Relaxed structures: Ti4Rh4Sb3As

In Ti4Rh4Sb3As, every Ti atom was replaced by Zr or Hf. Each began in the structure of Ti4Rh4Sb3As, and the atoms and the lattice relaxed within its symmetry.

Ti4Rh4Sb3As (P-43m), relaxed in LAK (VASP):
{"group": "P-43m", "cell": {"a": 6.116}, "sites": [["As", "1a", 0, 0, 0], ["Rh", "4e", 0.245, 0.245, 0.755], ["Sb", "3c", 0, 0.5, 0.5], ["Ti", "1b", 0.5, 0.5, 0.5], ["Ti", "3d", 0, 0, 0.5]]}

Zr4Rh4Sb3As (P-43m), relaxed in PBEsol (VASP):
{"group": "P-43m", "cell": {"a": 6.202}, "sites": [["As", "1a", 0, 0, 0], ["Rh", "4e", 0.2465, 0.2465, 0.7535], ["Sb", "3c", 0, 0.5, 0.5], ["Zr", "1b", 0.5, 0.5, 0.5], ["Zr", "3d", 0, 0, 0.5]]}

Zr4Rh4Sb3As (P-43m), relaxed in r2SCAN (VASP):
{"group": "P-43m", "cell": {"a": 6.246}, "sites": [["As", "1a", 0, 0, 0], ["Rh", "4e", 0.2468, 0.2468, 0.7532], ["Sb", "3c", 0, 0.5, 0.5], ["Zr", "1b", 0.5, 0.5, 0.5], ["Zr", "3d", 0, 0, 0.5]]}

Hf4Rh4Sb3As (P-43m), relaxed in PBEsol (VASP):
{"group": "P-43m", "cell": {"a": 6.171}, "sites": [["As", "1a", 0, 0, 0], ["Hf", "1b", 0.5, 0.5, 0.5], ["Hf", "3d", 0, 0, 0.5], ["Rh", "4e", 0.2465, 0.2465, 0.7535], ["Sb", "3c", 0, 0.5, 0.5]]}

Hf4Rh4Sb3As (P-43m), relaxed in r2SCAN (VASP):
{"group": "P-43m", "cell": {"a": 6.207}, "sites": [["As", "1a", 0, 0, 0], ["Hf", "1b", 0.5, 0.5, 0.5], ["Hf", "3d", 0, 0, 0.5], ["Rh", "4e", 0.2468, 0.2468, 0.7532], ["Sb", "3c", 0, 0.5, 0.5]]}

Hf4Rh4Sb3As (P-43m), relaxed in LAK (VASP):
{"group": "P-43m", "cell": {"a": 6.281}, "sites": [["As", "1a", 0, 0, 0], ["Hf", "1b", 0.5, 0.5, 0.5], ["Hf", "3d", 0, 0, 0.5], ["Rh", "4e", 0.2468, 0.2468, 0.7532], ["Sb", "3c", 0, 0.5, 0.5]]}

Hf4Rh4Sb3As (P-43m), held on the lattice of Ti4Rh4Sb3As, relaxed in HSE06 (VASP):
{"group": "P-43m", "cell": {"a": 6.011}, "sites": [["As", "1a", 0, 0, 0], ["Hf", "1b", 0.5, 0.5, 0.5], ["Hf", "3d", 0, 0, 0.5], ["Rh", "4e", 0.2461, 0.2461, 0.7539], ["Sb", "3c", 0, 0.5, 0.5]]}

Hf4Rh4Sb3As (P-43m), held on the lattice of Ti4Rh4Sb3As, relaxed in PBEsol (VASP):
{"group": "P-43m", "cell": {"a": 6.009}, "sites": [["As", "1a", 0, 0, 0], ["Hf", "1b", 0.5, 0.5, 0.5], ["Hf", "3d", 0, 0, 0.5], ["Rh", "4e", 0.2459, 0.2459, 0.7541], ["Sb", "3c", 0, 0.5, 0.5]]}

Hf4Rh4Sb3As (P-43m), held on the lattice of Ti4Rh4Sb3As, relaxed in r2SCAN (VASP):
{"group": "P-43m", "cell": {"a": 6.049}, "sites": [["As", "1a", 0, 0, 0], ["Hf", "1b", 0.5, 0.5, 0.5], ["Hf", "3d", 0, 0, 0.5], ["Rh", "4e", 0.2462, 0.2462, 0.7538], ["Sb", "3c", 0, 0.5, 0.5]]}
